Crystal record: HfW3C4 (C2/m)

The starting structure is that of VTaC2 (R-3m), with V replaced by equal parts of Hf and W and Ta replaced by W in one ordered arrangement.

How was it computed?
Our DFT code relaxed the cell in r2SCAN, with our DFT code's soft PAW datasets, plane waves to 500 eV, Gaussian smearing of 0.1 eV. That geometry also served for the hybrid HSE06 (our DFT code). A copy was also relaxed with PBEsol (our DFT code).

Computing times, on virtual CPUs of a shared AMD EPYC server
Method | k-points | One run
r2SCAN (our DFT code) | 13×13×7 | 2.4 min on 1 CPU
r2SCAN (VASP) | 13×13×7 | not given
PBEsol (our DFT code) | 13×13×7 | 1.8 min on 1 CPU
r2SCAN+SOC (our DFT code) | 13×13×7 | 1.8 min on 4 CPUs
HSE06 (our DFT code) | 12×12×7 | 64 s on 12 CPUs
HSEsol+SOC (our DFT code) | 12×12×7 | 5 min on 16 CPUs
One run is the wall time to compute the 8-atom cell from scratch, at fixed geometry with those k-points, plus any analysis of its bands, orbitals and charges, which differs between methods.

The formation energy's elemental references include diamond-cubic C. HSE06 tends to make a metal's bands too wide and its moments too large, so a GGA is often nearer to measurement. The density of states is a broadened average over interpolated bands, and can be 20% or more from the value at the Fermi level itself.

Where are the atoms?
data_HfW3C4
_symmetry_space_group_name_H-M 'C2/m'
_symmetry_Int_Tables_number 12
_cell_length_a 10.331
_cell_length_b 3.114
_cell_length_c 5.473
_cell_angle_alpha 90
_cell_angle_beta 99.08
_cell_angle_gamma 90
loop_
_atom_site_label
_atom_site_fract_x
_atom_site_fract_y
_atom_site_fract_z
C1 0.1205 0 0.3734
C2 0.366 0 0.13
Hf1 0 0 0
W1 0.2468 0 0.7199
W2 0 0.5 0.5

What is known of its stability?
At 0 K, PBEsol finds no imaginary vibration at the zone centre, though the machine-learned potential MACE-MPA-0 finds it unstable, with imaginary vibration at the zone centre (down to 25i cm⁻¹).

What does the calculation predict?
Property | Method and value
Formation energy (eV/atom) | r2SCAN gives −0.171, PBEsol gives −0.172
Volume per atom (Å³) | r2SCAN gives 10.86, PBEsol gives 10.68
Bulk modulus (GPa) | PBEsol gives 341
Density of states at E_F (states/eV per atom) | r2SCAN gives 0.33, HSE06 gives 0.26, PBEsol gives 0.34

It has no band gap in r2SCAN, and the states at the Fermi level are mainly W d. It has none in HSE06 or HSEsol+SOC either.